Relaxed structures: NbPdGa

In NbPdGa, a fraction x of the Nb atoms was replaced by Zr. Every composition used one cell of 12 atoms with 4 of these sites, and the atoms and the lattice relaxed.

NbPdGa (Fmm2), relaxed in r2SCAN:
{"group": "Fmm2", "cell": {"a": 4.108, "b": 4.111, "c": 11.015}, "sites": [["Ga", "4a", 0, 0, 0.3295], ["Nb", "4a", 0, 0, 0.9999], ["Pd", "4a", 0, 0, 0.683]]}

NbPdGa (Fmm2), relaxed in PBEsol:
{"group": "Fmm2", "cell": {"a": 4.087, "b": 4.089, "c": 10.93}, "sites": [["Ga", "4a", 0, 0, 0.3299], ["Nb", "4a", 0, 0, 0.0003], ["Pd", "4a", 0, 0, 0.6821]]}

NbPdGa (Fmm2), relaxed in r2SCAN+D3(BJ):
{"group": "Fmm2", "cell": {"a": 4.086, "b": 4.088, "c": 10.954}, "sites": [["Ga", "4a", 0, 0, 0.3295], ["Nb", "4a", 0, 0, 0.9998], ["Pd", "4a", 0, 0, 0.6831]]}

NbPdGa (started in Fmm2), relaxed in HSE06:
{"group": "Cm", "cell": {"a": 4.094, "b": 4.098, "c": 5.889, "beta": 110.33}, "sites": [["Ga", "2a", 0.1702, 0.5, 0.3403], ["Nb", "2a", 0.0002, 0, 0.0005], ["Pd", "2a", 0.3171, 0, 0.6341]]}

NbPdGa (started in Fmm2), relaxed in HISS:
{"group": "Cm", "cell": {"a": 4.084, "b": 4.087, "c": 5.875, "beta": 110.32}, "sites": [["Ga", "2a", 0.1705, 0.5, 0.3409], ["Nb", "2a", 0.0007, 0, 0.0017], ["Pd", "2a", 0.3163, 0, 0.6324]]}

ZrNb3Pd4Ga4 (Cm), relaxed in PBEsol:
{"group": "Cm", "cell": {"a": 8.246, "b": 8.232, "c": 5.861, "beta": 110.56}, "sites": [["Ga", "2a", 0.1645, 0, 0.6556], ["Ga", "2a", 0.1655, 0.5, 0.6635], ["Ga", "4b", 0.4146, 0.2495, 0.6583], ["Nb", "2a", 0.4984, 0, 0.995], ["Nb", "4b", 0.2488, 0.2497, 0.9949], ["Pd", "2a", 0.3374, 0.5, 0.3647], ["Pd", "2a", 0.3455, 0, 0.3677], ["Pd", "4b", 0.092, 0.2534, 0.3683], ["Zr", "2a", 0.003, 0, 0.0105]]}

ZrNbPd2Ga2 (Pm), relaxed in r2SCAN:
{"group": "Pm", "cell": {"a": 4.216, "b": 4.209, "c": 5.869, "beta": 111.05}, "sites": [["Ga", "1a", 0.6716, 0, 0.3434], ["Ga", "1b", 0.1731, 0.5, 0.3467], ["Nb", "1b", 0.5054, 0.5, 0.0102], ["Pd", "1a", 0.3156, 0, 0.631], ["Pd", "1b", 0.8131, 0.5, 0.6266], ["Zr", "1a", 0.9962, 0, 0.9921]]}

ZrNbPd2Ga2 (Pm), relaxed in PBEsol:
{"group": "Pm", "cell": {"a": 4.19, "b": 4.182, "c": 5.822, "beta": 111.08}, "sites": [["Ga", "1a", 0.6715, 0, 0.3429], ["Ga", "1b", 0.1731, 0.5, 0.3459], ["Nb", "1b", 0.5043, 0.5, 0.0092], ["Pd", "1a", 0.3163, 0, 0.6326], ["Pd", "1b", 0.8141, 0.5, 0.6279], ["Zr", "1a", 0.9956, 0, 0.9915]]}

ZrNbPd2Ga2 (Pm), relaxed in r2SCAN+D3(BJ):
{"group": "Pm", "cell": {"a": 4.185, "b": 4.177, "c": 5.852, "beta": 110.95}, "sites": [["Ga", "1a", 0.6715, 0, 0.343], ["Ga", "1b", 0.1728, 0.5, 0.3461], ["Nb", "1b", 0.5054, 0.5, 0.0103], ["Pd", "1a", 0.3156, 0, 0.6311], ["Pd", "1b", 0.8133, 0.5, 0.627], ["Zr", "1a", 0.9964, 0, 0.9926]]}

ZrNbPd2Ga2 (Pm), relaxed in HSE06:
{"group": "Pm", "cell": {"a": 4.189, "b": 4.179, "c": 5.921, "beta": 110.7}, "sites": [["Ga", "1a", 0.6706, 0, 0.3414], ["Ga", "1b", 0.1722, 0.5, 0.3451], ["Nb", "1b", 0.5063, 0.5, 0.012], ["Pd", "1a", 0.3162, 0, 0.6321], ["Pd", "1b", 0.8133, 0.5, 0.6268], ["Zr", "1a", 0.9965, 0, 0.9926]]}

ZrNbPd2Ga2 (Pm), relaxed in HISS:
{"group": "Pm", "cell": {"a": 4.185, "b": 4.178, "c": 5.896, "beta": 110.77}, "sites": [["Ga", "1a", 0.671, 0, 0.3422], ["Ga", "1b", 0.1726, 0.5, 0.3459], ["Nb", "1b", 0.5064, 0.5, 0.0121], ["Pd", "1a", 0.3153, 0, 0.6303], ["Pd", "1b", 0.8128, 0.5, 0.626], ["Zr", "1a", 0.9969, 0, 0.9935]]}

Zr3NbPd4Ga4 (Cm), relaxed in PBEsol:
{"group": "Cm", "cell": {"a": 8.605, "b": 8.607, "c": 5.691, "beta": 112.17}, "sites": [["Ga", "2a", 0.3363, 0.5, 0.3557], ["Ga", "2a", 0.3392, 0, 0.3473], ["Ga", "4b", 0.0875, 0.2527, 0.3492], ["Nb", "2a", 0.0027, 0.5, 0.0084], ["Pd", "2a", 0.1534, 0.5, 0.628], ["Pd", "2a", 0.1595, 0, 0.6258], ["Pd", "4b", 0.4073, 0.2465, 0.6289], ["Zr", "2a", 0.4981, 0.5, 0.9944], ["Zr", "4b", 0.2481, 0.2504, 0.9921]]}

ZrPdGa (Cm), relaxed in r2SCAN:
{"group": "Cm", "cell": {"a": 4.47, "b": 4.469, "c": 5.593, "beta": 113.54}, "sites": [["Ga", "2a", 0.1778, 0.5, 0.3558], ["Pd", "2a", 0.3123, 0, 0.6249], ["Zr", "2a", 0.4974, 0.5, 0.9943]]}

ZrPdGa (Cm), relaxed in PBEsol:
{"group": "Cm", "cell": {"a": 4.428, "b": 4.427, "c": 5.564, "beta": 113.43}, "sites": [["Ga", "2a", 0.1777, 0.5, 0.3557], ["Pd", "2a", 0.3128, 0, 0.6259], ["Zr", "2a", 0.497, 0.5, 0.9934]]}

ZrPdGa (Cm), relaxed in r2SCAN+D3(BJ):
{"group": "Cm", "cell": {"a": 4.442, "b": 4.44, "c": 5.567, "beta": 113.49}, "sites": [["Ga", "2a", 0.1776, 0.5, 0.3554], ["Pd", "2a", 0.3124, 0, 0.6251], ["Zr", "2a", 0.4975, 0.5, 0.9946]]}

ZrPdGa (Cm), relaxed in HSE06:
{"group": "Cm", "cell": {"a": 4.483, "b": 4.483, "c": 5.574, "beta": 113.69}, "sites": [["Ga", "2a", 0.1771, 0.5, 0.3545], ["Pd", "2a", 0.3129, 0, 0.6261], ["Zr", "2a", 0.4975, 0.5, 0.9944]]}

ZrPdGa (Cm), relaxed in HISS:
{"group": "Cm", "cell": {"a": 4.478, "b": 4.477, "c": 5.562, "beta": 113.72}, "sites": [["Ga", "2a", 0.1773, 0.5, 0.3549], ["Pd", "2a", 0.3121, 0, 0.6245], ["Zr", "2a", 0.4981, 0.5, 0.9956]]}
